Trigonal CdSc2S4 from first principles

CdSc2S4 was derived from CaBi2S4 (R-3m; itself a constructed crystal) by replacing Ca by Cd, then replacing Bi by Sc.

Method
We optimised the atoms and lattice with plane-wave HSE06+D3 in VASP, keeping the symmetry. For comparison we relaxed it with r2SCAN+D3(BJ) (VASP) and the machine-learned potential PET-MAD-S 1.6+D3(BJ).

Computing times, on virtual CPUs of a shared Intel Xeon server
Method | k-points | One run
HSE06+D3 (VASP) | 4×4×4 | 8.5 min on 16 CPUs
r2SCAN+D3(BJ) (VASP) | 7×7×7 | 3.9 min on 1 CPU
rSCAN (VASP) | 7×7×7 | 8.6 min on 1 CPU
SCAN0 (VASP) | 4×4×4 | 14 min on 8 CPUs
PET-MAD-S 1.6+D3(BJ) | n/a | under 1 s on 1 CPU
One run is the wall time to compute the 7-atom cell from scratch, at fixed geometry with those k-points, plus any analysis of its bands, orbitals and charges, which differs between methods. Semilocal runs correct the energies, forces and stresses of HSE06+D3 (VASP) for a coarse k-mesh, and a single run's time leaves them out.

The formation energy's elemental references include the S8 molecule. HSE06+D3 (VASP): In tests on layered crystals, this functional mostly had a layer's own lattice within 1%, but put the layers 2 to 3% too far apart. The HSE06+D3 k-mesh is coarse, which can put its gap about 0.05 eV off.

Structure
The crystal is trigonal (R-3m). Its primitive cell in extended XYZ format, in Å:
7
Lattice="-3.2528 -1.878 0 3.2528 -1.878 0 1.0843 1.878 12.1989" pbc="T T T"
S 0 0 4.482
S 1.084 -1.878 7.717
S 0 0 10.592
S 1.084 -1.878 1.607
Cd 0 0 0
Sc -1.084 -1.878 3.302
Sc 2.169 0 8.897

Stability
At 0 K, PET-MAD-S 1.6+D3(BJ) finds no imaginary vibration in a supercell of 28 atoms.

Properties
Property | HSE06+D3 | r2SCAN+D3(BJ) | PET-MAD-S 1.6+D3(BJ)
Band gap (eV) | 2.97 | 2.27 | n/a
Formation energy (eV/atom) | n/a | −1.781 | −1.814
Volume per atom (Å³) | 21.29 | 20.95 | 20.79
Bulk modulus (GPa) | n/a | n/a | 49
Harmonic-mean electron mass (m_e) | 0.879 | 0.869 | n/a
Harmonic-mean hole mass (m_e) | 0.91 | 0.97 | n/a

In HSE06+D3 the gap is indirect. HLE16 in the program VASP disagrees on the harmonic-mean hole mass, giving 1.29 m_e. SCAN0 typically makes a semiconductor's gap 0.7 eV too wide. The hybrid SCAN0 in the program VASP disagrees on the band gap, giving 3.93 eV.

Experiment
A sample of this composition has been made, with a cell that fits Fd-3m (quoted by Brik et al., 2014).